Computed properties of TaWMo2Co12 (P-6m2)

The starting structure is that of TaMoCo6 (P-6m2), with 1/2 of the Ta replaced by W in one ordered arrangement.

How was it computed?
PBEsol: plane-wave DFT (VASP), gave the structure
PET-OMat-S: machine-learned potential, relaxed for itself
r2SCAN: meta-GGA DFT (VASP), at the PBEsol geometry

Computing times, on virtual CPUs of a shared Intel Xeon server
Method | k-points | One run
PBEsol (VASP) | 7×7×4 | 2.2 min on 16 CPUs
r2SCAN (VASP) | 7×7×4 | 6.3 min on 16 CPUs
SCAN+rVV10 (VASP) | 7×7×4 | 11 min on 16 CPUs
PET-OMat-S | n/a | under 1 s on 1 CPU
One run is the wall time to compute the 16-atom cell from scratch, at fixed geometry with those k-points, plus any analysis of its bands, orbitals and charges, which differs between methods.

The density of states is a broadened average over interpolated bands, and can be 20% or more from the value at the Fermi level itself. The spins were started parallel, and another order may lie lower.

Where are the atoms?
The crystal is hexagonal (P-6m2). Its primitive cell in POSCAR format:
TaWMo2Co12
1.0
5.0523 0 0
-2.5262 4.3754 0
0 0 8.095
Co Mo Ta W
12 2 1 1
Direct
0.8406 0.1594 0.7469
0.8406 0.6812 0.7469
0.3188 0.1594 0.7469
0.1614 0.8386 0
0.1614 0.3228 0
0.6772 0.8386 0
0.8406 0.1594 0.2531
0.8406 0.6812 0.2531
0.3188 0.1594 0.2531
0.1624 0.8376 0.5
0.1624 0.3248 0.5
0.6752 0.8376 0.5
0.3333 0.6667 0.7516
0.3333 0.6667 0.2484
0.6667 0.3333 0
0.6667 0.3333 0.5

What does the calculation predict?
Property | PBEsol | PET-OMat-S | r2SCAN
Formation energy (eV/atom) | −0.160 | −0.121 | n/a
Spin moment per atom (μB) | 0.15 | n/a | 0.32
Volume per atom (Å³) | 11.18 | 11.60 | n/a
Bulk modulus (GPa) | n/a | 234 | n/a
Density of states within 0.4 eV of E_F (states/eV per atom) | 0.90 | n/a | 0.63

It has no band gap in PBEsol, and the states at the Fermi level are mainly Co d.

What is known of its stability?
At 0 K, PET-OMat-S finds no imaginary vibration in a supercell of 64 atoms.